Relaxed structures: Na2MgZnAs2

Biaxial strain was applied to Na2MgZnAs2 in the (001) plane. Positive strain is tensile. The atoms and the rest of the lattice relaxed, so that the only stress is the imposed one.

Na2MgZnAs2 (P-4m2), -2% biaxial strain in the (001) plane, relaxed in PBEsol (Quantum ESPRESSO):
{"group": "P-4m2", "cell": {"a": 4.138, "c": 7.188}, "sites": [["As", "2g", 0, 0.5, 0.2211], ["Mg", "1b", 0.5, 0.5, 0], ["Na", "2g", 0, 0.5, 0.6411], ["Zn", "1a", 0, 0, 0]]}

Na2MgZnAs2 (P-4m2), -1% biaxial strain in the (001) plane, relaxed in PBEsol (Quantum ESPRESSO):
{"group": "P-4m2", "cell": {"a": 4.18, "c": 7.15}, "sites": [["As", "2g", 0, 0.5, 0.2203], ["Mg", "1b", 0.5, 0.5, 0], ["Na", "2g", 0, 0.5, 0.6414], ["Zn", "1a", 0, 0, 0]]}

Na2MgZnAs2 (P-4m2), +1% biaxial strain in the (001) plane, relaxed in PBEsol (Quantum ESPRESSO):
{"group": "P-4m2", "cell": {"a": 4.264, "c": 7.068}, "sites": [["As", "2g", 0, 0.5, 0.2184], ["Mg", "1b", 0.5, 0.5, 0], ["Na", "2g", 0, 0.5, 0.6419], ["Zn", "1a", 0, 0, 0]]}

Na2MgZnAs2 (P-4m2), +2% biaxial strain in the (001) plane, relaxed in PBEsol (Quantum ESPRESSO):
{"group": "P-4m2", "cell": {"a": 4.307, "c": 7.025}, "sites": [["As", "2g", 0, 0.5, 0.2173], ["Mg", "1b", 0.5, 0.5, 0], ["Na", "2g", 0, 0.5, 0.6422], ["Zn", "1a", 0, 0, 0]]}

Na2MgZnAs2 (P-4m2), +2% biaxial strain in the (001) plane, other dimensions held, relaxed in PBEsol (Quantum ESPRESSO):
{"group": "P-4m2", "cell": {"a": 4.307, "c": 7.109}, "sites": [["As", "2g", 0, 0.5, 0.2161], ["Mg", "1b", 0.5, 0.5, 0], ["Na", "2g", 0, 0.5, 0.642], ["Zn", "1a", 0, 0, 0]]}
